Computed properties of PbSiF6 (Fm-3m)

PbSiF6 was modelled from SnF3 (Fm-3m) by replacing 50% of the Sn by Pb in an ordered pattern, then replacing Sn by Si.

Structure relaxed by HSE06 in the program VASP. Relaxed separately: r2SCAN (VASP) and the machine-learned potential SevenNet-0.

Computing times, on virtual CPUs of a shared Intel Xeon server
Method | k-points | One run
HSE06 (VASP) | 3×3×3 | not given
r2SCAN (VASP) | 5×5×5 | not given
MS2 (GPAW) | 5×5×5 | 2.9 min on 2 CPUs
TASK (GPAW) | 5×5×5 | 5.1 min on 2 CPUs
RS-DDH (VASP) | 3×3×3 | not given
HSE06+BSE (VASP) | 5×5×5 | not given
SevenNet-0 | n/a | under 1 s on 1 CPU
One run is the wall time to compute the 8-atom cell from scratch, at fixed geometry with those k-points, plus any analysis of its bands, orbitals and charges, which differs between methods. One run of RS-DDH (VASP) leaves out the run for its permittivity. Semilocal runs correct the energies, forces and stresses of HSE06 (VASP) for a coarse k-mesh, and a single run's time leaves them out. The time of a method with +BSE in its name includes its semilocal bands and screening, but not the run whose gap it borrows.

A machine-learned potential finds that this structure, once disturbed, distorts and gains at least 9 meV per atom. Spin-orbit coupling is left out of the properties listed below, though the crystal holds Pb. The HSE06 k-mesh is coarse, which can put its gap about 0.05 eV off.

The crystal is cubic (Fm-3m). Its primitive cell in fractional coordinates:
a, b, c = 5.883, 5.883, 5.883 Å; α, β, γ = 60°, 60°, 60°
F 0.7038 0.2962 0.2962
F 0.2962 0.7038 0.7038
F 0.2962 0.7038 0.2962
F 0.7038 0.2962 0.7038
F 0.2962 0.2962 0.7038
F 0.7038 0.7038 0.2962
Pb 0 0 0
Si 0.5 0.5 0.5

Band gap (eV): HSE06 gives 7.57, r2SCAN gives 6.70
Formation energy (eV/atom): HSE06 gives −3.020, r2SCAN gives −3.106, SevenNet-0 gives −2.854
Volume per atom (Å³): HSE06 gives 18.00, r2SCAN gives 17.82, SevenNet-0 gives 18.40
Bulk modulus (GPa): HSE06 gives 56, r2SCAN gives 61, SevenNet-0 gives 62
Harmonic-mean electron mass (m_e): HSE06 gives 0.765, r2SCAN gives 0.776

In HSE06 the gap is indirect. The hybrid RS-DDH in the program VASP disagrees on the band gap, giving 10.08 eV. Excitons were added by the Bethe-Salpeter equation (HSE06+BSE, in VASP), on PBEsol bands moved rigidly to the gap of HSE06. In tests, such excitons' binding energies lay up to 35% above those of published calculations. The ions are held still. In a polar crystal their screening weakens the real binding, at times severalfold if it is well under 1 eV. The equation's k-mesh and limited bands can put its refractive index 5% off, or 10% near the absorption edge. HSE06's gap is often 1 to 3 eV too narrow in a wide-gap crystal, and about 1 eV in a thin film, which puts the excitons too low by as much, and an index up to 15% too high. In HSE06+BSE, the lowest direct exciton's binding energy is 2.05 eV, the lowest bright exciton's energy is 5.97 eV and the mean refractive index at 589 nm is 1.54. The binding energy counts from the smallest direct gap, and that exciton is dark or weak.

At 0 K, PBEsol in the program GPAW finds it unstable, with imaginary vibration at the zone centre (down to 51i cm⁻¹).